Computed properties of Nb4Se3S3 (P-1)

Nb4Se3S3 was built from Nb2Se3 (P21/m) by making a 2 + 2 superlattice of Se and S (010) planes.

Method
Structure relaxed by r2SCAN in our DFT code. Relaxed separately: the hybrid HSE06 (our DFT code) and PBEsol (our DFT code).

Computing times, on virtual CPUs of a shared AMD EPYC server
Method | k-points | One run
r2SCAN (our DFT code) | 5×5×4 | 2.3 min on 2 CPUs
r2SCAN (VASP) | 5×5×4 | not given
PBEsol (our DFT code) | 5×5×4 | 83 s on 2 CPUs
r2SCAN+D3(BJ) (our DFT code) | 5×5×4 | 95 s on 4 CPUs
TASK (VASP) | 5×5×4 | not given
HSEsol+SOC (our DFT code) | 5×5×4 | 9 min on 16 CPUs
HSE06 (our DFT code) | 5×5×4 | 87 s on 12 CPUs
One run is the wall time to compute the 20-atom cell from scratch, at fixed geometry with those k-points, plus any analysis of its bands, orbitals and charges, which differs between methods.

The formation energy's elemental references include the S8 molecule. HSE06 tends to make a metal's bands too wide and its moments too large, so a GGA is often nearer to measurement. The density of states is a broadened average over interpolated bands, and can be 20% or more from the value at the Fermi level itself.

Structure
The crystal is triclinic (P-1). Its primitive cell in extended XYZ format, in Å:
20
Lattice="-1.4959 6.1982 0.0179 -0.0294 0.0116 6.8995 9.1283 0.0516 -0.04" pbc="T T T"
S 2.008 3.22 2.596
S 5.595 3.042 4.281
S -0.919 4.576 2.618
S 8.522 1.686 4.259
S 4.515 6.002 2.59
S 3.088 0.259 4.288
Se 1.905 3.322 6.008
Se 5.698 2.939 0.869
Se -1.093 4.587 6.077
Se 8.696 1.674 0.801
Se 4.541 6.041 6.033
Se 3.062 0.221 0.844
Nb 1.049 0.728 2.784
Nb 1.105 0.757 5.763
Nb 6.498 5.505 1.115
Nb 6.554 5.533 4.093
Nb 4.121 1.99 2.646
Nb 4.128 1.999 5.949
Nb 3.475 4.262 0.929
Nb 3.482 4.271 4.231

Properties
Property | r2SCAN | HSE06 | PBEsol
Formation energy (eV/atom) | −1.148 | −1.124 | −1.065
Volume per atom (Å³) | 19.54 | 19.13 | 18.53
Density of states within 0.4 eV of E_F (states/eV per atom) | 0.43 | 0.27 | 0.44

It has no band gap in r2SCAN, and the states at the Fermi level are mainly Nb d. It has none in HSEsol+SOC or HSE06 either. The tight-binding model GFN1-xTB disagrees on the density of states within 0.4 eV of E_F, giving 1.03 states/eV per atom.

Stability
At 0 K, the machine-learned potential PET-MAD-S 1.6 finds no imaginary vibration in a supercell of 80 atoms.